Relaxed structures: Ni2AsSb

One point defect at a time was put into Ni2AsSb: Ni vacancy; As-on-Ni antisite; As vacancy. The perfect cell has 32 atoms. Its lattice was held, and the atoms relaxed.

A neutral Ni vacancy in Ni2AsSb (P-6m2), 32-atom cell, relaxed in PBE (VASP):
{"group": "P3m1", "cell": {"a": 7.631, "c": 10.226}, "sites": [["As", "1c", "2/3", "1/3", 0.0052], ["As", "1c", "2/3", "1/3", 0.5014], ["As", "3d", 0.1656, 0.3311, 0.0003], ["As", "3d", 0.1687, 0.3375, 0.5021], ["Ni", "1a", 0, 0, 0.1233], ["Ni", "1a", 0, 0, 0.6003], ["Ni", "1a", 0, 0, 0.8804], ["Ni", "3d", 0.0042, 0.5021, 0.3806], ["Ni", "3d", 0.0059, 0.5029, 0.6208], ["Ni", "3d", 0.501, 0.002, 0.8803], ["Ni", "3d", 0.5041, 0.0081, 0.1188], ["Sb", "1b", "1/3", "2/3", 0.2437], ["Sb", "1b", "1/3", "2/3", 0.7519], ["Sb", "3d", 0.3273, 0.1636, 0.2547], ["Sb", "3d", 0.3292, 0.1646, 0.7467]]}

A neutral As-on-Ni antisite in Ni2AsSb (P-6m2), 32-atom cell, relaxed in PBE (VASP):
{"group": "P3m1", "cell": {"a": 7.631, "c": 10.226}, "sites": [["As", "1a", 0, 0, 0.3914], ["As", "1c", "2/3", "1/3", 0.4999], ["As", "1c", "2/3", "1/3", 0.9983], ["As", "3d", 0.1662, 0.3323, 0.9977], ["As", "3d", 0.1788, 0.3577, 0.5103], ["Ni", "1a", 0, 0, 0.1132], ["Ni", "1a", 0, 0, 0.6197], ["Ni", "1a", 0, 0, 0.8769], ["Ni", "3d", 0.0075, 0.5037, 0.1167], ["Ni", "3d", 0.5005, 0.0011, 0.622], ["Ni", "3d", 0.5006, 0.0012, 0.3803], ["Ni", "3d", 0.5013, 0.0026, 0.8803], ["Sb", "1b", "1/3", "2/3", 0.2506], ["Sb", "1b", "1/3", "2/3", 0.7554], ["Sb", "3d", 0.3339, 0.167, 0.75], ["Sb", "3d", 0.3452, 0.1726, 0.2409]]}

A neutral As vacancy in Ni2AsSb (P-6m2), 32-atom cell, relaxed in PBE (VASP):
{"group": "P-6m2", "cell": {"a": 7.631, "c": 10.226}, "sites": [["As", "1b", 0, 0, 0.5], ["As", "3j", 0.5022, 0.0045, 0], ["As", "3k", 0.0098, 0.5049, 0.5], ["Ni", "2h", "1/3", "2/3", 0.1179], ["Ni", "2h", "1/3", "2/3", 0.3747], ["Ni", "6n", 0.3209, 0.1605, 0.3816], ["Ni", "6n", 0.3646, 0.1823, 0.1237], ["Sb", "2i", "2/3", "1/3", 0.2733], ["Sb", "6n", 0.1633, 0.3266, 0.2381]]}
